Relaxed structures: Al2B2N2AsP

In Al2B2N2AsP, one P atom in 4 was replaced by Se or Te. All runs used one cell of 32 atoms, in which the atoms and the lattice relaxed.

Al2B2N2AsP (P-6m2), relaxed in PBE+D3(BJ) (VASP):
{"group": "P-6m2", "cell": {"a": 3.206, "c": 12.997}, "sites": [["Al", "2g", 0, 0, 0.251], ["As", "1c", "1/3", "2/3", 0], ["B", "1a", 0, 0, 0], ["B", "1b", 0, 0, 0.5], ["N", "2i", "2/3", "1/3", 0.2508], ["P", "1d", "1/3", "2/3", 0.5]]}

Se substituting for P in Al2B2N2AsP (P-6m2), 1 in 4, relaxed in PBE+D3(BJ) (VASP):
{"group": "P-6m2", "cell": {"a": 6.432, "c": 12.843}, "sites": [["Al", "2h", "1/3", "2/3", 0.2461], ["Al", "6n", 0.3338, 0.1669, 0.2488], ["As", "1b", 0, 0, 0.5], ["As", "3k", 0.0001, 0.5, 0.5], ["B", "1c", "1/3", "2/3", 0], ["B", "1d", "1/3", "2/3", 0.5], ["B", "3j", 0.3467, 0.1734, 0], ["B", "3k", 0.3333, 0.1667, 0.5], ["N", "2i", "2/3", "1/3", 0.2503], ["N", "6n", 0.1665, 0.333, 0.2471], ["P", "3j", 0.0024, 0.5012, 0], ["Se", "1a", 0, 0, 0]]}

Te substituting for P in Al2B2N2AsP (P-6m2), 1 in 4, relaxed in PBE+D3(BJ) (VASP):
{"group": "P-6m2", "cell": {"a": 6.475, "c": 12.821}, "sites": [["Al", "2h", "1/3", "2/3", 0.2462], ["Al", "6n", 0.3341, 0.167, 0.2495], ["As", "1b", 0, 0, 0.5], ["As", "3k", 0.0001, 0.5, 0.5], ["B", "1c", "1/3", "2/3", 0], ["B", "1d", "1/3", "2/3", 0.5], ["B", "3j", 0.3632, 0.1816, 0], ["B", "3k", 0.3333, 0.1667, 0.5], ["N", "2i", "2/3", "1/3", 0.2507], ["N", "6n", 0.1665, 0.333, 0.2475], ["P", "3j", 0.003, 0.5015, 0], ["Te", "1a", 0, 0, 0]]}
